Relaxed structures: RuCoNi2Al4

In RuCoNi2Al4, one Ru atom in 4 was replaced by In or Ir. All runs used one cell of 32 atoms, in which the atoms and the lattice relaxed.

RuCoNi2Al4 (P4/mmm), spin-polarized, relaxed in PBEsol:
{"group": "P4/mmm", "cell": {"a": 5.707, "c": 2.95}, "sites": [["Al", "4k", 0.2454, 0.2454, 0.5], ["Co", "1a", 0, 0, 0], ["Ni", "2f", 0, 0.5, 0], ["Ru", "1c", 0.5, 0.5, 0]]}

In substituting for Ru in RuCoNi2Al4 (P4/mmm), 1 in 4, spin-polarized, relaxed in PBEsol:
{"group": "I4/mmm", "cell": {"a": 8.267, "c": 11.534}, "sites": [["Al", "16n", 0, 0.2517, 0.1246], ["Al", "16n", 0, 0.2695, 0.3699], ["Co", "4c", 0, 0.5, 0], ["Co", "4d", 0, 0.5, 0.25], ["In", "2b", 0, 0, 0.5], ["Ni", "8f", 0.25, 0.25, 0.25], ["Ni", "8h", 0.2483, 0.2483, 0], ["Ru", "2a", 0, 0, 0], ["Ru", "4e", 0, 0, 0.259]]}

Ir substituting for Ru in RuCoNi2Al4 (P4/mmm), 1 in 4, spin-polarized, relaxed in PBEsol:
{"group": "I4/mmm", "cell": {"a": 8.101, "c": 11.73}, "sites": [["Al", "16n", 0, 0.2546, 0.3751], ["Al", "16n", 0, 0.2571, 0.1259], ["Co", "4c", 0, 0.5, 0], ["Co", "4d", 0, 0.5, 0.25], ["Ir", "2a", 0, 0, 0], ["Ni", "8f", 0.25, 0.25, 0.25], ["Ni", "8h", 0.2492, 0.2492, 0], ["Ru", "2b", 0, 0, 0.5], ["Ru", "4e", 0, 0, 0.2485]]}
